Trigonal TiLuSc2O6 from first principles

This crystal was built from LaYSc2O6 (R32; itself made from LaAlO3 by substitution) by replacing La by Ti, then replacing Y by Lu.

The geometry is from PBE (VASP, 520 eV cutoff) under symmetry constraints. Single-point runs followed with SCAN (VASP). Values from the machine-learned potential MACE-MPA-0 follow a separate relaxation.

Computing times, on virtual CPUs of a shared server
Method | k-points | One run
PBE (VASP) | 7×7×7 | 4.5 min on 8 CPUs
SCAN (VASP) | 7×7×7 | 9.6 min on 4 CPUs
MACE-MPA-0 | n/a | under 1 s on 1 CPU
One run is the wall time to compute the 10-atom cell from scratch, at fixed geometry with those k-points, plus any analysis of its bands, orbitals and charges, which differs between methods.

A machine-learned potential finds that this structure, once disturbed, distorts and gains at least 147 meV per atom. The spins were started parallel, and another order may lie lower.

Property | Method and value
Band gap (eV) | PBE gives 0.05, SCAN gives 0.93
Formation energy (eV/atom) | PBE gives −3.125, MACE-MPA-0 gives −3.343
Spin moment per atom (μB) | PBE gives 0.10, SCAN gives 0.10
Volume per atom (Å³) | PBE gives 12.39, MACE-MPA-0 gives 12.02

The PBE gap is so narrow that the bands may be crossed or inverted.

At 0 K, MACE-MPA-0 finds it unstable, with imaginary vibration at the zone centre (down to 228i cm⁻¹).

data_TiLuSc2O6
_symmetry_space_group_name_H-M 'R32'
_symmetry_Int_Tables_number 155
_cell_length_a 5.56
_cell_length_b 5.56
_cell_length_c 13.889
_cell_angle_alpha 90
_cell_angle_beta 90
_cell_angle_gamma 120
loop_
_atom_site_label
_atom_site_fract_x
_atom_site_fract_y
_atom_site_fract_z
O1 0 0.3775 0
O2 0 0.6518 0.5
Sc1 0 0 0.2546
Lu1 0 0 0
Ti1 0 0 0.5

Lu has 3 O at 2.10 Å; Sc has 6 O at 2.06 to 2.19 Å; Ti has 3 O at 1.94 Å.